Crystal record: AgLaPt (P4/nmm)

This crystal was built from MgLaPt (P4/nmm) by replacing Mg by Ag.

r2SCAN: meta-GGA DFT (our DFT code), gave the structure
PBEsol: plane-wave DFT (our DFT code), relaxed for itself

Computing times, on virtual CPUs of a shared Intel Xeon server
Method | k-points | One run
r2SCAN (our DFT code) | 9×9×5 | 1.8 min on 1 CPU
PBEsol (our DFT code) | 9×9×5 | 49 s on 1 CPU
MS-PBEl (VASP) | 9×9×5 | not given
r2SCAN+SOC (our DFT code) | 9×9×5 | 2.9 min on 4 CPUs
HSE06 (our DFT code) | 7×7×4 | 3.2 min on 4 CPUs
HSEsol+SOC (our DFT code) | 7×7×4 | 7.5 min on 12 CPUs
One run is the wall time to compute the 6-atom cell from scratch, at fixed geometry with those k-points, plus any analysis of its bands, orbitals and charges, which differs between methods.

The plasma energy is the unscreened one, from the bands' slopes on the Fermi surface, which was sampled on a fine grid of its own, and not on the k-mesh. It is not the plasmon's energy, which is shifted by transitions between bands. Among metals that have been measured, Drude fits to optical data mostly come within 10% of such values for simple and noble metals. They are up to about 40% lower for transition metals and their compounds, and lower still for strongly correlated ones. The mean over directions is a root mean square. Spin-orbit coupling can matter with Pt: in tests on metals with 5d elements, it lowered the plasma energy by 5% typically and 17% at most. The resistivity is only the part that phonons cause in a perfect, ordered crystal, by the Boltzmann equation with harmonic phonons and no thermal expansion. In tests, half of 74 compounds measured 1.1 to 2 times r2SCAN's value, or 1.2 to 2.1 times PBEsol's, in part from their defects. A quarter measured more, carbides often several times as much, and a few about a third less than was computed. Spin-orbit coupling is left out, and can matter with Pt: in tests with Ta, W, Re, Ir and Pt, leaving it out put the resistivity 4 to 36% low. The mean over directions is the inverse of the mean conductivity, and is near a polycrystal's value.

The crystal is tetragonal (P4/nmm). Its primitive cell in extended XYZ format, in Å:
6
Lattice="4.1497 0 0 0 4.1497 0 0 0 7.9242" pbc="T T T"
Ag 0 0 0
Ag 2.075 2.075 0
La 2.075 0 2.614
La 0 2.075 5.31
Pt 2.075 0 5.793
Pt 0 2.075 2.131

At 0 K, r2SCAN finds no imaginary vibration in a supercell of 108 atoms.

Method | Formation energy (eV/atom) | Volume per atom (Å³) | Resistivity from phonons at 300 K (mean over directions), in μΩ cm | Drude plasma energy (mean over directions), in eV
r2SCAN | −0.861 | 22.74 | 18.3 | 4.36
PBEsol | −0.748 | 21.85 | 17.0 | 4.35

It has no band gap in r2SCAN. It has none in HSE06 or HSEsol+SOC either.